Computed properties of TiCoNiAl (P4222)

TiCoNiAl was modelled from TiCoNiAl (F-43m) by rearranging the Al and Ti atoms into a pattern of space group P4222.

Our DFT code relaxed the cell in PBEsol, with our DFT code's soft PAW datasets, plane waves to 420 eV, Gaussian smearing of 0.1 eV. That geometry also served for the hybrid HSE06 (our DFT code) and r2SCAN (Quantum ESPRESSO). A copy was also relaxed with the machine-learned potential PET-OMat-S.

Computing times, on virtual CPUs of a shared AMD EPYC server
Method | k-points | One run
PBEsol (our DFT code) | 5×5×5 | 39 s on 1 CPU
r2SCAN (Quantum ESPRESSO) | 5×5×5 | not given
MVS (VASP) | 5×5×5 | not given
HSE06 (our DFT code) | 5×5×5 | 78 s on 6 CPUs
HISS (our DFT code) | 5×5×5 | 82 s on 6 CPUs
PET-OMat-S | n/a | under 1 s on 1 CPU
One run is the wall time to compute the 16-atom cell from scratch, at fixed geometry with those k-points, plus any analysis of its bands, orbitals and charges, which differs between methods.

PBEsol: This metal's shear constants change too much with the k-mesh or smearing to give. The properties listed below are for a state with no moment on Co or Ni. HSE06 tends to make a metal's bands too wide and its moments too large, so a GGA is often nearer to measurement. The density of states is a broadened average over interpolated bands, and can be 20% or more from the value at the Fermi level itself. The k-mesh alone can make changes of about 3% in the density of states, so its trend here is hardly resolved.

The crystal is tetragonal, P4222 (No. 93), with a = 5.765 Å, c = 5.892 Å. Its sites are Al 2c (0, 1/2, 0), 2b (1/2, 1/2, 0); Ti 2a (0, 0, 0), 2d (1/2, 0, 0); Co 4o (0.242, 0.242, 3/4); Ni 4n (0.257, 0.257, 1/4).

Property | Method and value
Formation energy (eV/atom) | PBEsol gives −0.533, PET-OMat-S gives −0.505
Volume per atom (Å³) | PBEsol gives 12.24, PET-OMat-S gives 12.68
Bulk modulus (GPa) | PBEsol gives 184, PET-OMat-S gives 157
Density of states within 0.4 eV of E_F (states/eV per atom) | PBEsol gives 0.83, HSE06 gives 0.53, r2SCAN gives 0.74

It has no band gap in PBEsol, and the states at the Fermi level are mainly Ti d, Co d and Ni d. It has none in HSE06 or HISS either. The force field EAM has no result, as it relaxes the crystal to another structure.

At 0 K, PBEsol finds no imaginary vibration at the zone centre. In PBEsol another ordering, of space group F-43m, lies 79 meV/atom lower.